Relaxed structures from a DFT study of interstitial Al in BN (P63/mmc)

They can include metastable forms and reference structures, such as a clean host or a free molecule. Learned potentials proposed many of the starting structures, and made any amorphous part.

A periodic cell (AlB100N100, charge +2, net moment 1 μB), relaxed in r2SCAN+rVV10 with forces of up to 0.11 eV/Å left:
201
Lattice="12.5026 0 0 6.2513 10.8276 0 0 0 13.0573" pbc="T T T"
Al 0.001 0.001 0
N 6.252 0.722 1.634
B 5.006 1.444 1.647
B 7.498 1.445 1.647
N 5.002 2.885 1.618
N 7.503 2.885 1.618
B 3.757 3.609 1.647
B 6.253 3.607 1.614
B 8.748 3.609 1.647
N 3.753 5.05 1.63
N 8.751 5.05 1.634
N 6.252 5.051 1.618
B 5.003 5.767 1.646
B 7.502 5.767 1.647
B 10.001 5.771 1.649
B 15.006 5.771 1.647
N 12.504 7.217 1.64
B 12.504 10.107 1.649
N 3.75 0.718 1.706
N 8.754 0.718 1.707
N 2.5 2.885 1.703
N 10.005 2.885 1.706
B 11.247 3.619 1.74
B 13.759 3.619 1.737
N 11.253 5.052 1.666
N 13.755 5.051 1.658
B 12.504 5.775 1.661
N 5.002 7.217 1.703
N 7.503 7.218 1.707
N 10.003 7.215 1.668
N 15.005 7.215 1.657
B 8.76 7.927 1.743
B 11.254 7.937 1.661
B 13.753 7.937 1.66
B 16.248 7.928 1.736
N 11.256 9.382 1.667
N 13.752 9.381 1.664
B 10.017 10.102 1.741
B 14.99 10.102 1.741
B 2.525 1.456 1.762
B 9.979 1.455 1.765
N 12.503 2.893 1.83
B 6.252 7.91 1.764
N 8.76 9.378 1.832
N 16.247 9.378 1.829
N 1.247 0.717 1.86
N 11.258 0.717 1.862
N 6.252 9.387 1.861
B 12.503 1.481 1.966
B 7.537 10.083 1.966
B 17.47 10.084 1.965
B 3.753 0.724 4.933
B 6.251 0.726 4.916
B 8.749 0.724 4.936
N 2.5 1.446 4.931
N 5 1.447 4.912
N 7.501 1.446 4.915
N 10.002 1.445 4.94
N 12.503 1.447 4.939
B 2.502 2.892 4.933
B 5.002 2.891 4.911
B 7.5 2.89 4.913
B 10.001 2.892 4.935
B 12.503 2.895 4.942
N 3.75 3.611 4.912
N 6.251 3.612 4.902
N 8.752 3.611 4.914
N 11.252 3.612 4.934
N 13.753 3.612 4.928
B 3.752 5.055 4.916
B 6.251 5.054 4.912
B 8.751 5.054 4.917
B 11.252 5.058 4.925
B 13.753 5.058 4.922
N 5.001 5.777 4.912
N 7.501 5.777 4.914
N 10.001 5.776 4.917
N 12.502 5.777 4.914
N 15.004 5.776 4.912
B 5 7.219 4.934
B 7.503 7.218 4.935
B 10.004 7.219 4.926
B 12.502 7.221 4.915
B 15.001 7.219 4.922
N 6.252 7.942 4.936
N 8.752 7.942 4.939
N 11.252 7.942 4.915
N 13.753 7.942 4.914
N 16.252 7.941 4.929
B 8.757 9.384 4.944
B 11.255 9.385 4.924
B 13.751 9.385 4.924
B 16.249 9.382 4.943
N 7.502 10.107 4.941
N 10.003 10.107 4.931
N 12.503 10.11 4.915
N 15.002 10.108 4.938
N 17.502 10.108 4.94
B 1.253 0.725 4.953
B 11.251 0.726 4.954
B 6.25 9.383 4.955
N 1.252 0.72 8.117
N 3.751 0.72 8.119
N 6.25 0.718 8.142
N 8.751 0.721 8.125
N 11.252 0.721 8.116
B 2.505 1.445 8.114
B 5.003 1.443 8.133
B 7.498 1.442 8.133
B 9.997 1.444 8.113
B 12.503 1.444 8.102
N 2.501 2.887 8.128
N 5.001 2.885 8.143
N 7.502 2.885 8.142
N 10.002 2.886 8.118
N 12.502 2.885 8.121
B 3.753 3.609 8.135
B 6.252 3.607 8.141
B 8.75 3.609 8.131
B 11.251 3.61 8.122
B 13.754 3.609 8.122
N 3.749 5.052 8.144
N 6.252 5.05 8.143
N 8.753 5.052 8.14
N 11.253 5.051 8.143
N 13.753 5.05 8.145
B 5.001 5.77 8.134
B 7.502 5.77 8.132
B 10.003 5.773 8.139
B 12.503 5.774 8.145
B 15.002 5.773 8.141
N 5.001 7.215 8.128
N 7.502 7.216 8.123
N 10.002 7.217 8.143
N 15.004 7.217 8.145
B 6.251 7.933 8.114
B 8.753 7.936 8.122
B 11.253 7.937 8.144
B 13.752 7.937 8.145
B 16.252 7.936 8.123
N 6.251 9.381 8.118
N 8.752 9.382 8.117
N 11.252 9.381 8.142
N 13.754 9.381 8.145
N 16.253 9.382 8.125
B 7.504 10.102 8.103
B 10.005 10.104 8.121
B 12.503 10.102 8.14
B 15 10.104 8.124
B 17.501 10.103 8.103
N 12.503 7.216 8.155
B 1.284 0.744 11.091
B 11.216 0.744 11.09
B 6.25 9.346 11.091
N 2.507 1.45 11.228
N 9.993 1.45 11.225
N 12.502 1.44 11.196
N 6.251 7.933 11.227
N 7.495 10.111 11.197
N 17.508 10.111 11.192
B 3.764 0.725 11.316
B 8.737 0.725 11.316
B 2.506 2.9 11.32
B 9.994 2.901 11.314
B 12.501 2.917 11.293
N 11.251 3.61 11.349
B 4.994 7.209 11.319
B 7.507 7.209 11.316
B 8.775 9.373 11.293
B 16.229 9.372 11.292
N 15.004 10.109 11.35
B 6.25 0.721 11.408
N 5.002 1.446 11.392
N 7.498 1.446 11.389
B 5.001 2.891 11.397
B 7.5 2.891 11.396
N 3.749 3.613 11.399
N 6.25 3.61 11.416
N 8.751 3.613 11.388
N 13.752 3.61 11.353
B 3.748 5.057 11.409
B 6.25 5.053 11.396
B 8.753 5.057 11.408
B 11.252 5.061 11.41
B 13.751 5.061 11.41
N 4.999 5.777 11.398
N 7.501 5.776 11.391
N 10.002 5.777 11.422
N 12.502 5.777 11.439
N 15.001 5.778 11.426
B 10.006 7.218 11.41
B 12.501 7.221 11.443
B 14.997 7.219 11.409
N 8.749 7.944 11.351
N 11.25 7.943 11.438
N 13.752 7.943 11.438
N 16.253 7.943 11.352
B 11.255 9.383 11.41
B 13.748 9.383 11.409
N 10 10.11 11.35
N 12.501 10.106 11.422

A periodic cell (AlB48N48, charge +1), relaxed in r2SCAN+rVV10 with forces of up to 0.25 eV/Å left:
97
Lattice="3.7508 -6.4965 6.5286 -7.5016 0 6.5286 -5.001 -8.662 0" pbc="T T T"
B -3.728 -9.393 1.546
N -3.732 -7.948 1.509
B -4.984 -7.224 1.543
B -2.477 -7.23 1.478
N -4.986 -5.778 1.529
N -2.479 -5.78 1.461
B -3.735 -5.053 1.484
N -3.737 -3.606 1.534
N -1.231 -3.611 1.485
B -2.483 -2.886 1.538
B 0.023 -2.891 1.537
N 0.018 -1.448 1.55
N -6.238 -7.943 1.631
N -2.488 -1.443 1.642
B -1.233 -0.724 1.603
B -2.489 -5.787 4.202
N -1.221 -5.053 4.315
N -2.475 -7.229 4.402
N -3.732 -5.056 4.41
B 0.037 -5.782 4.549
B -1.22 -3.598 4.508
B -1.222 -7.951 4.596
B -3.732 -7.949 4.594
B -4.986 -5.783 4.627
B -3.736 -3.606 4.606
N -2.476 -2.895 4.638
N -4.978 -11.556 4.681
B -4.979 -10.108 4.749
N -3.727 -9.384 4.73
N -4.975 -7.223 4.683
N 0.021 -7.219 4.661
B -3.729 -12.276 4.771
B -7.477 -10.112 4.821
B -2.48 -10.109 4.796
N -6.227 -9.391 4.816
N -1.231 -9.382 4.785
B -6.225 -7.946 4.83
N -6.219 -5.062 4.818
N 1.264 -5.058 4.768
N -4.97 -2.9 4.829
N -2.485 -11.551 4.884
N -7.471 -7.226 4.939
B -7.474 -5.782 4.924
B -6.226 -3.618 4.869
N -8.723 -9.397 4.954
B -8.723 -7.95 5.003
B -4.975 -1.456 4.957
Al -2.145 -5.439 6.493
N -8.724 -7.952 8.044
N -7.471 -5.781 8.042
B -8.724 -5.056 7.994
N -9.977 -10.119 8.133
B -8.727 -9.396 8.135
B -7.472 -7.227 8.077
N -6.226 -3.617 8.142
B -2.482 -11.554 8.159
N -7.477 -10.121 8.242
N -2.481 -10.109 8.201
B -6.227 -9.393 8.228
B -1.233 -9.385 8.205
N -6.222 -7.948 8.174
B -6.224 -5.059 8.173
B -4.98 -2.896 8.233
B -3.727 -13.719 8.312
N -3.732 -12.278 8.273
N -4.98 -10.116 8.27
B -3.729 -9.392 8.284
B -4.98 -7.227 8.327
B -4.974 -11.555 8.365
B -7.482 -11.55 8.435
N -3.728 -7.946 8.405
N -1.233 -7.943 8.399
B 0.025 -7.227 8.376
N -4.978 -5.779 8.37
N -3.732 -3.621 8.438
N 0.024 -5.781 8.514
N -6.228 -12.277 8.553
B -2.483 -7.243 8.581
B -3.75 -5.056 8.597
B -6.208 -13.714 8.733
N -2.485 -5.788 8.802
B -7.486 -10.104 11.428
N -6.229 -9.385 11.443
B -6.228 -7.945 11.378
B -8.736 -12.273 11.506
B -6.229 -12.274 11.547
N -4.974 -11.555 11.508
N -7.483 -11.549 11.515
B -4.977 -10.111 11.485
N -3.723 -9.392 11.484
B -3.729 -7.949 11.521
N -4.983 -7.222 11.474
B -4.987 -5.779 11.457
B -7.482 -14.445 11.581
N -8.738 -13.719 11.556
N -6.226 -13.722 11.576
N -2.475 -7.23 11.567

A periodic cell (AlB48N48, charge -1), relaxed in r2SCAN+rVV10 with forces of up to 0.26 eV/Å left:
97
Lattice="3.7508 -6.4965 6.5286 -7.5016 0 6.5286 -5.001 -8.662 0" pbc="T T T"
B -1.298 -4.959 1.643
N -6.275 -7.916 1.739
B -3.772 -9.353 1.797
N -3.778 -7.912 1.839
B -5.027 -7.194 1.832
B -2.528 -7.182 1.88
N -5.043 -5.754 1.92
N -0.019 -1.406 1.903
B -1.27 -0.691 1.869
B -0.027 -2.853 1.986
N -2.525 -1.405 1.968
N -2.545 -5.758 2.069
B -3.791 -5.049 2.095
N -3.771 -3.578 2.131
B -2.501 -2.836 2.188
N -1.251 -3.542 2.253
B -7.518 -5.772 4.71
N -2.492 -11.557 4.819
B -8.761 -7.942 4.791
N -7.513 -7.213 4.821
B -6.254 -3.607 4.828
B -3.739 -12.273 4.923
B -2.484 -10.104 4.881
N -8.76 -9.379 4.946
N -1.245 -9.396 4.867
B -1.248 -7.969 4.908
B -6.26 -7.936 4.947
N 0.006 -7.236 4.881
B 0 -5.791 4.934
N -6.27 -5.052 4.855
N 1.249 -5.058 4.888
B -5.008 -1.443 4.924
N -4.993 -11.551 5.029
B -7.508 -10.105 5.018
B -4.999 -10.107 5.005
N -6.257 -9.38 5.003
N -3.75 -9.388 4.968
B -3.749 -7.944 4.989
N -5.008 -7.218 4.983
N -2.501 -7.225 4.993
B -5.015 -5.774 4.97
B -2.5 -5.782 5.013
N -3.761 -5.055 5.036
N -1.248 -5.062 5.035
B -3.756 -3.609 5.039
B -1.245 -3.616 5.024
N -5.01 -2.887 4.981
N -2.504 -2.887 5.061
Al -9.979 -4.337 6.536
N -6.273 -12.247 8.034
N -3.766 -12.247 8.107
B -7.532 -11.518 8.072
B -5.021 -11.525 8.051
N -7.527 -10.072 8.063
N -5.017 -10.079 8.056
B -6.276 -9.352 8.082
B -3.763 -9.36 8.118
N -6.277 -7.908 8.113
N -3.769 -7.916 8.112
B -5.027 -7.19 8.114
B -2.517 -7.197 8.144
N -2.521 -5.753 8.091
N -0.018 -5.754 8.143
N -5.026 -5.747 8.141
B -3.778 -5.026 8.095
B -1.271 -5.03 8.073
N -3.783 -3.583 8.069
B -3.769 -13.691 8.165
N -10.028 -10.076 8.219
N -2.509 -10.082 8.229
B -8.777 -9.347 8.168
N -8.782 -7.903 8.23
B -7.528 -7.166 8.204
B -6.289 -5.028 8.239
B -5.036 -2.861 8.183
B -2.521 -11.527 8.255
N -1.266 -7.919 8.267
B -0.017 -7.192 8.297
N -7.523 -5.74 8.27
N -6.283 -3.575 8.295
B -1.259 -9.362 8.376
N -7.531 -11.588 10.836
B -6.282 -12.299 10.895
N -5.012 -11.555 10.959
B -4.986 -10.08 10.982
N -6.231 -9.375 11.026
N -6.253 -13.73 11.116
B -8.752 -12.279 11.109
B -7.51 -14.442 11.22
N -8.76 -13.726 11.2
N -3.733 -9.38 11.157
B -6.247 -7.951 11.224
B -3.75 -7.941 11.259
N -4.998 -7.22 11.261
B -5.006 -5.779 11.307
N -2.503 -7.218 11.351
B -7.469 -10.181 11.471

A periodic cell (AlB48N48, charge -2, net moment 1 μB), relaxed in r2SCAN+rVV10 with forces of up to 0.28 eV/Å left:
97
Lattice="3.7508 -6.4965 6.5286 -7.5016 0 6.5286 -5.001 -8.662 0" pbc="T T T"
N -5.012 -5.781 1.501
B -3.776 -5.044 1.483
B -2.551 -2.88 1.527
N -6.264 -7.946 1.638
N -3.759 -7.925 1.643
B -5.013 -7.22 1.615
B -2.508 -7.198 1.638
N -2.518 -5.754 1.585
B -1.265 -5.032 1.622
N -1.288 -3.591 1.61
B -0.024 -2.866 1.637
N -2.54 -1.439 1.556
N -0.022 -1.427 1.647
B -1.276 -0.722 1.632
B -3.766 -9.368 1.673
B -6.251 -3.585 4.544
N -2.478 -11.552 4.745
B -2.488 -10.092 4.672
N -3.709 -9.374 4.651
N -1.217 -9.382 4.703
N -2.474 -7.209 4.716
B -3.746 -12.268 4.821
B -3.723 -7.956 4.762
B -1.232 -7.936 4.753
B -2.483 -5.765 4.79
B 0.015 -5.771 4.839
N 1.272 -5.061 4.833
N -3.729 -5.048 4.826
N -1.227 -5.05 4.818
N -4.966 -11.561 4.94
N 0.017 -7.218 4.859
B -4.991 -5.777 4.908
N -6.227 -5.063 4.93
B -3.731 -3.593 4.94
B -1.203 -3.592 4.923
N -8.719 -9.381 5.049
B -8.719 -7.945 5.016
N -7.474 -7.222 5.027
N -4.965 -7.227 4.953
B -7.456 -5.774 4.984
N -4.965 -2.88 4.973
N -2.466 -2.886 5.014
B -4.965 -1.462 5.03
B -7.443 -10.098 5.083
B -6.216 -7.964 5.061
N -7.518 -2.868 5.14
N -6.212 -9.382 5.192
B -4.85 -10.088 5.43
B -4.2 -9.987 7.072
N -2.618 -10.168 7.525
B -1.341 -9.391 7.742
B -2.513 -11.59 7.893
N -0.063 -10.098 7.906
N -1.312 -7.944 7.924
N -6.259 -12.245 8.01
B -0.047 -7.222 8.028
N -2.509 -5.718 8.035
B -1.26 -5.016 8.013
B -3.766 -13.727 8.139
N -3.744 -12.3 8.122
B -7.499 -11.515 8.115
B -4.996 -11.533 8.072
N -0.025 -5.778 8.074
B -3.759 -5.003 8.118
N -3.759 -3.562 8.128
N -10.008 -10.073 8.176
N -7.493 -10.068 8.23
B -8.751 -9.354 8.204
N -8.749 -7.909 8.211
B -2.53 -7.153 8.173
N -7.511 -5.746 8.203
N -5.008 -5.721 8.201
B -6.26 -5.015 8.177
N -6.269 -3.576 8.175
B -5.016 -2.852 8.153
B -7.488 -7.191 8.257
B -6.238 -9.349 8.355
N -6.233 -7.902 8.388
B -4.967 -7.16 8.403
N -4.99 -10.111 8.453
N -3.71 -7.791 8.607
Al -3.387 -9.491 9.237
B -8.739 -12.27 11.34
N -8.732 -13.718 11.422
B -6.224 -12.273 11.442
N -7.479 -11.554 11.365
B -7.486 -10.106 11.368
B -7.481 -14.446 11.485
N -6.23 -13.719 11.474
N -4.98 -11.547 11.509
N -6.25 -9.383 11.537
B -6.242 -7.937 11.512
B -4.987 -5.773 11.454
B -4.992 -10.099 11.614
N -4.998 -7.207 11.601
N -2.481 -7.221 11.568
B -3.746 -7.936 11.655

A periodic cell (AlB100N100, charge -2, net moment 1 μB), relaxed in r2SCAN+rVV10:
201
Lattice="12.5026 0 0 6.2513 10.8276 0 0 0 13.0573" pbc="T T T"
N 3.733 0.741 1.622
N 6.234 0.74 1.602
B 4.978 1.461 1.597
B 7.481 1.462 1.629
N 4.982 2.908 1.614
N 7.482 2.908 1.637
B 3.731 3.628 1.639
B 6.23 3.628 1.623
N 3.731 5.075 1.639
N 6.231 5.074 1.63
B 4.98 5.796 1.634
B 7.481 5.797 1.639
N 4.981 7.239 1.639
N 7.481 7.24 1.637
N 9.982 7.239 1.632
N 12.484 7.239 1.637
N 14.984 7.24 1.639
B 6.231 7.963 1.65
B 8.732 7.965 1.635
B 11.232 7.962 1.622
B 13.734 7.961 1.633
B 16.234 7.962 1.645
N 8.732 9.405 1.634
N 11.234 9.403 1.602
N 13.735 9.404 1.621
B 9.982 10.129 1.609
B 12.482 10.126 1.604
B 14.984 10.126 1.646
N 1.23 0.742 1.679
N 8.733 0.742 1.657
N 11.233 0.742 1.71
B 2.482 1.461 1.663
B 9.984 1.463 1.693
B 12.488 1.462 1.718
N 2.482 2.91 1.665
N 9.983 2.908 1.694
N 12.484 2.908 1.721
B 8.732 3.629 1.662
B 11.236 3.628 1.704
B 13.736 3.628 1.693
N 8.732 5.074 1.652
N 11.233 5.074 1.679
N 13.734 5.075 1.677
B 9.983 5.796 1.656
B 12.484 5.795 1.667
B 14.984 5.795 1.652
N 6.231 9.404 1.669
N 16.234 9.404 1.657
B 7.483 10.129 1.675
B 17.486 10.127 1.685
B 3.756 0.735 4.667
N 5.029 1.446 4.671
N 2.534 1.455 4.665
B 5.016 2.887 4.728
N 3.771 3.616 4.736
N 10.014 10.103 4.737
B 6.268 0.722 4.759
N 7.521 1.442 4.834
B 2.522 2.869 4.774
B 7.516 2.885 4.848
N 6.268 3.608 4.801
B 3.764 5.05 4.817
B 6.263 5.051 4.83
N 5.014 5.775 4.83
B 7.512 7.215 4.834
B 10.01 7.212 4.836
N 6.265 7.936 4.844
N 8.764 7.927 4.797
N 11.262 7.936 4.834
B 8.748 9.385 4.812
B 11.254 9.386 4.78
N 12.515 10.103 4.788
B 8.775 0.722 4.902
N 8.765 3.605 4.909
N 13.774 3.602 4.947
B 8.763 5.047 4.885
B 11.265 5.042 4.932
B 13.767 5.037 4.918
N 7.513 5.768 4.852
N 10.013 5.767 4.888
N 12.514 5.77 4.926
N 15.014 5.772 4.864
B 5.018 7.221 4.854
B 12.51 7.213 4.88
B 15.015 7.215 4.876
N 13.762 7.938 4.875
N 16.265 7.939 4.878
B 6.291 9.395 4.927
B 13.765 9.384 4.855
B 16.279 9.389 4.926
N 7.524 10.09 4.942
N 15.017 10.104 4.899
N 10.022 1.441 4.968
B 10.02 2.882 4.96
B 12.524 2.861 5.044
N 11.266 3.604 4.978
N 17.522 10.104 4.992
B 11.301 0.73 5.053
N 12.525 1.446 5.182
B 1.387 0.738 5.429
B 2.03 0.837 7.072
N 3.631 0.66 7.523
B 4.901 1.445 7.72
N 6.182 0.739 7.869
N 4.932 2.891 7.921
B 9.985 10.063 7.876
B 7.446 1.456 8.016
N 7.461 2.898 8.048
B 6.199 3.608 8.004
B 4.981 5.806 8.05
N 11.24 9.378 7.989
B 12.471 10.124 7.967
N 8.711 0.745 8.122
B 8.725 3.612 8.148
N 3.733 5.107 8.066
N 6.221 5.057 8.067
B 7.475 5.776 8.119
B 14.983 5.814 8.146
N 4.983 7.247 8.074
N 7.482 7.217 8.123
N 9.995 7.21 8.145
N 12.489 7.234 8.146
N 14.983 7.257 8.123
B 8.742 7.929 8.14
B 11.238 7.941 8.109
B 6.236 7.958 8.074
B 13.731 7.97 8.119
B 16.236 7.971 8.103
N 6.231 9.393 8.057
N 8.757 9.354 8.121
N 13.726 9.413 8.076
N 16.234 9.414 8.134
B 7.497 10.106 8.092
B 14.979 10.131 8.112
B 17.494 10.125 8.15
B 9.976 1.457 8.211
N 9.984 2.899 8.232
B 3.711 3.668 8.195
N 8.73 5.054 8.163
N 11.242 5.059 8.239
N 13.739 5.088 8.232
B 9.989 5.771 8.185
B 12.491 5.791 8.204
N 11.237 0.743 8.269
B 11.252 3.615 8.301
B 12.495 1.462 8.392
N 12.506 2.907 8.436
B 13.776 3.649 8.447
N 1.244 0.703 8.456
N 2.535 3.029 8.642
Al 2.859 1.315 9.24
B 3.733 0.744 11.071
B 6.25 0.728 11.449
B 5.019 7.211 11.434
B 12.514 7.216 11.447
B 15.017 7.211 11.433
N 6.268 7.935 11.448
N 13.768 7.934 11.415
N 16.27 7.933 11.418
B 11.248 9.388 11.428
B 13.759 9.383 11.4
B 16.268 9.379 11.435
N 10.015 10.087 11.434
N 12.517 10.101 11.385
N 15.018 10.099 11.425
B 8.762 0.717 11.461
B 11.26 0.718 11.543
N 5.03 1.447 11.47
N 7.52 1.439 11.478
N 10.012 1.439 11.496
B 5.02 2.864 11.535
B 7.516 2.88 11.486
B 10.014 2.882 11.504
N 6.271 3.607 11.513
N 8.767 3.604 11.477
N 11.259 3.607 11.542
B 3.765 5.037 11.507
B 6.268 5.044 11.476
B 8.767 5.047 11.47
B 11.264 5.049 11.501
B 13.762 5.051 11.547
N 5.016 5.767 11.456
N 7.518 5.768 11.462
N 10.015 5.768 11.471
N 12.513 5.772 11.491
N 15.017 5.768 11.491
B 7.52 7.214 11.466
B 10.017 7.215 11.469
N 8.766 7.93 11.491
N 11.266 7.931 11.456
B 6.274 9.384 11.485
B 8.784 9.386 11.493
N 7.515 10.106 11.533
N 17.517 10.101 11.486
B 12.508 2.887 11.626
N 3.763 3.602 11.583
B 1.256 0.729 11.666
N 12.496 1.444 11.651
N 2.478 1.46 11.685
B 2.5 2.885 11.687
N 13.751 3.619 11.672

A periodic cell (AlB48N48, charge -2, net moment 1 μB), relaxed in r2SCAN+rVV10 with forces of up to 0.18 eV/Å left:
97
Lattice="3.7508 -6.4965 6.5286 -7.5016 0 6.5286 -5.001 -8.662 0" pbc="T T T"
N -1.248 -3.631 1.383
B -2.501 -2.884 1.4
N 0.01 -1.46 1.394
B -1.263 -0.748 1.399
N -6.258 -7.956 1.532
B -3.766 -5.051 1.547
B -1.256 -5.063 1.511
N -3.756 -3.617 1.545
B -3.753 -9.402 1.555
N -3.76 -7.951 1.58
B -5.021 -7.232 1.553
B -2.514 -7.222 1.634
N -5.011 -5.785 1.582
N -2.512 -5.78 1.551
B -2.725 -1.294 3.905
N -6.275 -9.342 4.3
N -2.521 -2.863 4.321
B -1.252 -3.586 4.445
N -4.987 -11.534 4.469
B -5.024 -10.075 4.472
B -3.732 -3.602 4.646
B -3.741 -12.252 4.708
N -3.759 -9.377 4.719
B -6.236 -7.942 4.662
N -1.236 -5.028 4.664
N -2.489 -11.538 4.841
B -2.499 -10.094 4.839
B -3.733 -7.935 4.779
N -4.982 -7.215 4.775
N -2.481 -7.208 4.843
B -4.978 -5.771 4.826
B -2.477 -5.764 4.753
B 0.017 -5.756 4.787
N -3.728 -5.046 4.752
N 1.27 -5.035 4.802
N -1.243 -9.374 4.934
B -1.228 -7.93 4.894
N -7.475 -7.222 4.907
N 0.019 -7.2 4.876
B -7.477 -5.777 4.922
N -6.226 -5.05 4.879
B -6.224 -3.605 4.901
N -4.973 -2.884 4.869
B -4.966 -1.443 5.021
B -8.719 -7.946 5.052
N -9.969 -7.219 5.067
N -8.684 -9.409 5.153
Al -7.264 -10.416 6.184
N 1.263 -7.963 7.879
B -7.5 -11.544 8.045
B -7.501 -2.904 7.963
N -7.509 -5.781 8.132
N -6.257 -3.626 8.092
B -2.517 -11.558 8.169
N -10.015 -10.12 8.237
N -2.51 -10.117 8.208
B -6.248 -5.068 8.152
B -4.998 -2.917 8.224
B -3.769 -13.741 8.273
N -3.754 -12.285 8.252
B -6.284 -9.391 8.27
B -3.767 -9.399 8.301
B -1.254 -9.378 8.257
N -3.742 -7.952 8.309
N -8.77 -7.932 8.299
N -6.258 -7.926 8.316
B -7.505 -7.221 8.261
B -4.999 -7.229 8.293
N -5.003 -5.787 8.26
B -3.74 -5.062 8.342
N -3.773 -3.637 8.325
N -6.237 -12.305 8.424
B -5.015 -11.571 8.37
N -5.006 -10.12 8.375
B -8.769 -9.385 8.421
B -2.456 -7.247 8.42
N -2.49 -5.799 8.438
N -1.225 -7.983 8.529
N 0.04 -5.802 8.544
B -1.211 -5.082 8.478
N -7.541 -10.083 8.569
B 0.186 -7.334 8.826
B -8.732 -12.261 11.448
B -4.978 -5.762 11.434
N -8.725 -13.707 11.493
B -6.229 -12.267 11.508
N -7.482 -11.543 11.499
N -4.975 -11.548 11.494
B -7.484 -10.098 11.451
B -4.979 -10.101 11.467
N -6.229 -9.376 11.466
N -3.723 -9.377 11.471
B -6.23 -7.929 11.459
B -3.722 -7.933 11.489
N -4.973 -7.207 11.451
B -7.472 -14.433 11.556
N -2.464 -7.217 11.558

A periodic cell (AlB48N48, net moment 1 μB), relaxed in r2SCAN+rVV10 with forces of up to 0.16 eV/Å left:
97
Lattice="3.7508 -6.4965 6.5286 -7.5016 0 6.5286 -5.001 -8.662 0" pbc="T T T"
N -2.473 -5.774 1.011
B -3.742 -5.044 1.085
N -1.212 -3.588 1.121
B -2.475 -2.865 1.212
N -3.723 -7.924 1.418
B -4.975 -7.207 1.419
N -2.472 -1.438 1.433
B -3.724 -9.369 1.522
N -6.222 -7.929 1.539
N 0.027 -1.433 1.473
B -1.222 -0.712 1.485
Al -2.539 -4.709 3.369
N -2.497 -11.548 4.839
N -1.24 -9.385 4.83
B -7.479 -5.77 4.816
B -2.493 -10.105 4.878
B -8.735 -7.94 4.852
N -7.483 -7.213 4.862
N -6.23 -5.044 4.935
B -6.235 -3.598 4.924
B -3.743 -12.268 4.981
N -8.738 -9.378 4.993
N -3.743 -9.39 4.978
B -1.247 -7.952 5.01
B -6.234 -7.934 4.977
N 0.003 -7.211 4.963
N 1.257 -5.051 4.976
B -4.99 -1.435 4.965
N -4.986 -11.545 5.133
B -4.992 -10.104 5.056
N -6.24 -9.376 5.064
B -3.735 -7.953 5.097
N -4.982 -7.21 5.056
B -4.993 -5.768 5.124
B 0.012 -5.772 5.109
N -4.995 -2.873 5.082
B -7.49 -10.094 5.167
N -2.486 -7.268 5.242
B -2.49 -5.817 5.252
B -3.749 -3.584 5.292
B -1.23 -3.59 5.332
N -3.753 -5.04 5.37
N -1.226 -5.044 5.369
N -2.49 -2.849 5.441
N 0.011 -10.085 7.636
B -8.71 -5.042 7.659
N -1.227 -12.259 7.83
B -9.976 -7.208 7.835
B -1.225 -9.37 7.928
N -7.481 -5.761 7.909
B -7.473 -2.874 7.912
B -2.474 -11.536 8.004
N -2.473 -10.093 8.033
N -8.734 -7.921 8.018
B -7.481 -7.204 8.041
N -9.981 -10.091 8.149
N -1.22 -7.938 8.117
B 0.03 -7.214 8.106
B -6.233 -5.04 8.079
N -6.234 -3.597 8.074
B -3.722 -13.706 8.15
N -3.718 -12.26 8.154
B -4.974 -11.54 8.224
N -7.482 -10.087 8.248
N -4.977 -10.094 8.214
B -8.73 -9.364 8.156
B -6.231 -9.369 8.222
B -3.725 -9.374 8.164
N -6.234 -7.923 8.18
N -3.727 -7.931 8.221
B -4.98 -7.207 8.216
B -2.472 -7.212 8.217
N -4.989 -5.763 8.227
N 0.032 -5.772 8.22
B -4.982 -2.874 8.187
N -6.226 -12.261 8.282
B -7.481 -11.536 8.273
N -2.477 -5.768 8.291
B -3.732 -5.044 8.273
B -1.223 -5.047 8.269
N -3.735 -3.598 8.28
B -6.236 -12.269 11.243
N -7.492 -11.548 11.238
N -4.98 -11.547 11.241
B -7.488 -14.432 11.313
N -8.742 -13.712 11.316
N -6.233 -13.714 11.282
B -8.747 -12.268 11.297
B -7.492 -10.102 11.269
B -4.986 -10.1 11.254
N -6.24 -9.374 11.253
N -3.734 -9.378 11.309
B -6.248 -7.931 11.348
B -3.739 -7.935 11.331
N -4.993 -7.212 11.341
N -2.487 -7.213 11.365
B -4.994 -5.769 11.38
